Crystal record: TiW2S8 (P-3m1)

This crystal was derived from HfW2O8 (P-3m1) by replacing O by S, then replacing Hf by Ti.

The geometry is from r2SCAN+D3(BJ) (VASP, 450 eV cutoff) under symmetry constraints. Single-point runs followed with the hybrid HSE06+D3(BJ) (VASP) and MS0 (VASP). Values from rev-vdW-DF2 (VASP) follow a separate relaxation.

Computing times, on virtual CPUs of a shared Intel Xeon server
Method | k-points | One run
r2SCAN+D3(BJ) (VASP) | 5×5×5 | not given
r2SCAN+D3(BJ) (GPAW) | 5×5×5 | 7.6 min on 8 CPUs
rev-vdW-DF2 (VASP) | 5×5×5 | not given
MS0 (VASP) | 5×5×5 | not given
HSE06+D3(BJ) (VASP) | 3×3×3 | not given
PBE0 (VASP) | 3×3×3 | not given
PBEsol+DMFT (w2dynamics) | 6×6×6 | not given
One run is the wall time to compute the 11-atom cell from scratch, at fixed geometry with those k-points, plus any analysis of its bands, orbitals and charges, which differs between methods. DMFT's k-points and times are for primitive cells, which can have fewer atoms, and one run covers its bands and all the iterations of its loop.

A machine-learned potential finds that this structure, once disturbed, distorts and gains at least 77 meV per atom. Spin-orbit coupling is left out of the properties listed below, though the crystal holds W. The formation energy's elemental references include the S8 molecule. MS0 is the first meta-GGA “made simple”. MS0 typically makes a semiconductor's gap 0.6 eV too narrow.

Property | r2SCAN+D3(BJ) | HSE06+D3(BJ) | rev-vdW-DF2 | MS0
Band gap (eV) | 0.46 | 0.79 | 0.28 | 0.54
Formation energy (eV/atom) | −0.566 | n/a | −0.512 | n/a
Volume per atom (Å³) | 23.96 | n/a | 23.69 | n/a
Harmonic-mean electron mass (m_e) | 1.026 | n/a | n/a | 1.027
Harmonic-mean hole mass (m_e) | 0.75 | n/a | n/a | 0.76

In r2SCAN+D3(BJ) the gap is direct; the valence edge is mainly S p; the conduction edge is mainly Ti d and S p. PBE0 typically makes a semiconductor's gap 0.5 eV too wide. The hybrid PBE0 in the program VASP disagrees on the band gap, giving 1.39 eV. Dynamical mean-field theory (PBEsol+DMFT in w2dynamics; U = 3.7 eV and J = 0.57 eV on Ti d; a static U of 3 eV on S p) describes the paramagnet at 600 K. Such results depend on U and J, and a gap is typically 0.6 eV off. The paramagnet is an insulator, whose states are 2% Ti d just below the gap and 58% just above. It has a gap of about 0.4 eV and no large unscreened d moment.

The crystal is trigonal, P-3m1 (No. 164), with a = 7.062 Å, c = 6.104 Å. Its sites are S 2d (2/3, 1/3, 0.330), 6i (0.1586, 0.3173, 0.232); Ti 1a (0, 0, 0); W 2d (1/3, 2/3, 0.323). Ti has 6 S at 2.40 Å; W has 4 S at 2.12 to 2.21 Å.